Relaxed structures: Mg2Sn

Films of Mg2Sn with (110) faces were cut to different thicknesses. Each has the bulk's composition, and bare surfaces. The in-plane lattice was held at the bulk's, and all atoms relaxed.

The (110) surface of Mg2Sn (Fm-3m), 4.8 Å film, relaxed in PBEsol (VASP):
6
Lattice="4.7673 0 0 0 6.742 0 0 0 15.3833" pbc="T T F"
Sn 2.384 3.371 6.402
Mg 0 1.787 6.701
Mg 0 4.955 6.701
Mg 2.384 1.584 8.683
Mg 2.384 5.158 8.683
Sn 0 0 8.982

The (110) surface of Mg2Sn (Fm-3m), 7.1 Å film, relaxed in PBEsol (VASP):
9
Lattice="4.7673 0 0 0 6.742 0 0 0 17.7666" pbc="T T F"
Sn 2.384 3.371 6.287
Mg 0 1.84 6.647
Mg 0 4.902 6.647
Sn 0 0 8.883
Mg 2.384 1.819 8.883
Mg 2.384 4.923 8.883
Mg 0 1.84 11.12
Mg 0 4.902 11.12
Sn 2.384 3.371 11.479

The (110) surface of Mg2Sn (Fm-3m), 9.5 Å film, relaxed in PBEsol (VASP):
12
Lattice="4.7673 0 0 0 6.742 0 0 0 20.15" pbc="T T F"
Sn 2.384 3.371 6.385
Mg 0 1.832 6.659
Mg 0 4.91 6.659
Sn 0 0 8.843
Mg 2.384 1.724 8.858
Mg 2.384 5.018 8.858
Mg 0 1.647 11.291
Sn 2.384 3.371 11.307
Mg 0 5.095 11.291
Mg 2.384 1.539 13.491
Mg 2.384 5.203 13.491
Sn 0 0 13.765

The (110) surface of Mg2Sn (Fm-3m), 11.9 Å film, relaxed in PBEsol (VASP):
15
Lattice="4.7673 0 0 0 6.742 0 0 0 22.5333" pbc="T T F"
Sn 2.384 3.371 6.323
Mg 0 1.84 6.652
Mg 0 4.902 6.652
Mg 2.384 1.753 8.832
Mg 2.384 4.989 8.832
Sn 0 0 8.863
Mg 0 1.707 11.267
Sn 2.384 3.371 11.267
Mg 0 5.035 11.267
Sn 0 0 13.67
Mg 2.384 1.753 13.702
Mg 2.384 4.989 13.702
Mg 0 1.84 15.881
Mg 0 4.902 15.881
Sn 2.384 3.371 16.21

The (110) surface of Mg2Sn (Fm-3m), 11.9 Å film, relaxed in r2SCAN (VASP):
15
Lattice="4.7856 0 0 0 6.7678 0 0 0 22.5333" pbc="T T F"
Sn 2.393 3.384 6.321
Mg 0 1.86 6.645
Mg 0 4.908 6.645
Sn 0 0 8.849
Mg 2.393 1.752 8.827
Mg 2.393 5.016 8.827
Mg 0 1.717 11.267
Sn 2.393 3.384 11.267
Mg 0 5.051 11.267
Sn 0 0 13.684
Mg 2.393 1.752 13.706
Mg 2.393 5.016 13.706
Mg 0 1.86 15.888
Mg 0 4.908 15.888
Sn 2.393 3.384 16.213
